Relaxed structures: Si2Te3

Shear strain was applied to Si2Te3 between [1-100] and [11-20]. The strain is the decrease of the right angle between them, in hundredths of a radian. Only the atoms relaxed in the strained cells.

Si2Te3 (P-31m), +0.75% shear strain between [1-100] and [11-20], relaxed in r2SCAN+rVV10 (VASP):
{"group": "P-1", "cell": {"a": 6.773, "b": 6.795, "c": 7.085, "alpha": 90.0, "beta": 90.0, "gamma": 119.68}, "sites": [["Si", "2i", 0.0005, 0.0002, 0.1613], ["Si", "2i", 0.3333, 0.667, 0], ["Te", "2i", 0, 0.3564, 0.7432], ["Te", "2i", 0.3558, 0.3558, 0.2568], ["Te", "2i", 0.3571, 0, 0.7433]]}

Si2Te3 (P-31m), +0.75% shear strain between [1-100] and [11-20], relaxed in rev-vdW-DF2 (VASP):
{"group": "P-1", "cell": {"a": 6.793, "b": 6.815, "c": 6.983, "alpha": 90.0, "beta": 90.0, "gamma": 119.68}, "sites": [["Si", "2i", 0.0005, 0.0002, 0.1648], ["Si", "2i", 0.3333, 0.667, 0], ["Te", "2i", 0, 0.3582, 0.736], ["Te", "2i", 0.3576, 0.3576, 0.2641], ["Te", "2i", 0.3589, 0, 0.7361]]}

Si2Te3 (P-31m), +1.5% shear strain between [1-100] and [11-20], relaxed in r2SCAN+rVV10 (VASP):
{"group": "P-1", "cell": {"a": 6.751, "b": 6.796, "c": 7.085, "alpha": 90.0, "beta": 90.0, "gamma": 119.35}, "sites": [["Si", "2i", 0.001, 0.0005, 0.1613], ["Si", "2i", 0.3334, 0.6674, 0], ["Te", "2i", 0, 0.3564, 0.7432], ["Te", "2i", 0.3551, 0.3553, 0.2568], ["Te", "2i", 0.3577, 0, 0.7434]]}

Si2Te3 (P-31m), +1.5% shear strain between [1-100] and [11-20], relaxed in rev-vdW-DF2 (VASP):
{"group": "P-1", "cell": {"a": 6.771, "b": 6.815, "c": 6.983, "alpha": 90.0, "beta": 90.0, "gamma": 119.35}, "sites": [["Si", "2i", 0.0009, 0.0005, 0.1648], ["Si", "2i", 0.3333, 0.6673, 0], ["Te", "2i", 0, 0.3582, 0.736], ["Te", "2i", 0.3569, 0.357, 0.2642], ["Te", "2i", 0.3595, 0.9999, 0.7363]]}

Si2Te3 (P-31m), +2.25% shear strain between [1-100] and [11-20], relaxed in r2SCAN+rVV10 (VASP):
{"group": "P-1", "cell": {"a": 6.729, "b": 6.796, "c": 7.085, "alpha": 90.0, "beta": 90.0, "gamma": 119.03}, "sites": [["Si", "2i", 0.0015, 0.0007, 0.1613], ["Si", "2i", 0.3334, 0.6677, 0], ["Te", "2i", 0.0001, 0.3563, 0.7432], ["Te", "2i", 0.3545, 0.3547, 0.2568], ["Te", "2i", 0.3583, 0.9999, 0.7434]]}

Si2Te3 (P-31m), +2.25% shear strain between [1-100] and [11-20], relaxed in rev-vdW-DF2 (VASP):
{"group": "P-1", "cell": {"a": 6.749, "b": 6.815, "c": 6.983, "alpha": 90.0, "beta": 90.0, "gamma": 119.03}, "sites": [["Si", "2i", 0.0014, 0.0007, 0.1647], ["Si", "2i", 0.3334, 0.6677, 0], ["Te", "2i", 0, 0.3582, 0.7359], ["Te", "2i", 0.3561, 0.3563, 0.2643], ["Te", "2i", 0.3601, 0.9998, 0.7364]]}
